Relaxed structures: Ti3Ir

In Ti3Ir, a fraction x of the Ti atoms was replaced by Zr. Every composition used one cell of 8 atoms with 6 of these sites, and the atoms and the lattice relaxed.

ZrTi2Ir (Ama2), relaxed in PBEsol:
{"group": "Ama2", "cell": {"a": 5.054, "b": 7.235, "c": 7.246}, "sites": [["Ir", "4b", 0.25, 0.2464, 0.7497], ["Ti", "4a", 0, 0, 0.5037], ["Ti", "4b", 0.25, 0.3768, 0.3714], ["Zr", "4b", 0.25, 0.1278, 0.1253]]}

Zr3Ti3Ir2 (R32), relaxed in PBEsol:
{"group": "R32", "cell": {"a": 7.31, "c": 8.921}, "sites": [["Ir", "6c", 0, 0, 0.2522], ["Ti", "9e", 0, 0.2451, 0.5], ["Zr", "9d", 0, 0.7481, 0]]}

Zr5TiIr2 (P-4m2), relaxed in PBEsol:
{"group": "P-4m2", "cell": {"a": 5.329, "c": 5.212}, "sites": [["Ir", "2g", 0, 0.5, 0.2512], ["Ti", "1b", 0.5, 0.5, 0], ["Zr", "1c", 0.5, 0.5, 0.5], ["Zr", "4j", 0, 0.2527, 0.7526]]}

Zr3Ir (Pm-3n), relaxed in PBEsol:
{"group": "Pm-3n", "cell": {"a": 5.348}, "sites": [["Ir", "2a", 0, 0, 0], ["Zr", "6c", 0, 0.5, 0.25]]}
